Relaxed structures: LaRu2BiO6

In LaRu2BiO6, every Ru atom was replaced by Al or Fe. Each began in the structure of LaRu2BiO6, and the atoms and the lattice relaxed within its symmetry.

LaAl2BiO6 (R32), held on the lattice of LaRu2BiO6, relaxed in PBEsol (VASP):
{"group": "R32", "cell": {"a": 5.737, "c": 12.636}, "sites": [["Al", "6c", 0, 0, 0.2489], ["Bi", "3a", 0, 0, 0], ["La", "3b", 0, 0, 0.5], ["O", "9d", 0, 0.433, 0], ["O", "9e", 0, 0.5624, 0.5]]}
